Relaxed structures: Ta2TiCo9

A uniaxial stress strained Ta2TiCo9 along [0001]. Positive strain is tensile. Indices refer to the conventional cell of the ordered crystal (P-3m1). On the cubic axes of the simpler crystal in which Ti and Ta aren't told apart, [0001] is of the type <111>. The atoms and the rest of the lattice relaxed, so that the only stress is the imposed one.

Ta2TiCo9 (P-3m1), -1.2% uniaxial strain along [0001], relaxed in PBE (VASP):
{"group": "P-3m1", "cell": {"a": 5.126, "c": 6.182}, "sites": [["Co", "3e", 0, 0.5, 0], ["Co", "6i", 0.1653, 0.3306, 0.3304], ["Ta", "2d", "1/3", "2/3", 0.6639], ["Ti", "1a", 0, 0, 0]]}

Ta2TiCo9 (P-3m1), +1.2% uniaxial strain along [0001], relaxed in PBE (VASP):
{"group": "P-3m1", "cell": {"a": 5.1, "c": 6.332}, "sites": [["Co", "3e", 0, 0.5, 0], ["Co", "6i", 0.1655, 0.3311, 0.3305], ["Ta", "2d", "1/3", "2/3", 0.6641], ["Ti", "1a", 0, 0, 0]]}

Ta2TiCo9 (P-3m1), +2.4% uniaxial strain along [0001], relaxed in PBE (VASP):
{"group": "P-3m1", "cell": {"a": 5.089, "c": 6.407}, "sites": [["Co", "3e", 0, 0.5, 0], ["Co", "6i", 0.1656, 0.3313, 0.3306], ["Ta", "2d", "1/3", "2/3", 0.6641], ["Ti", "1a", 0, 0, 0]]}

Ta2TiCo9 (P-3m1), +2.4% uniaxial strain along [0001], other dimensions held, relaxed in PBE (VASP):
{"group": "P-3m1", "cell": {"a": 5.112, "c": 6.407}, "sites": [["Co", "3e", 0, 0.5, 0], ["Co", "6i", 0.1657, 0.3314, 0.3307], ["Ta", "2d", "1/3", "2/3", 0.6642], ["Ti", "1a", 0, 0, 0]]}
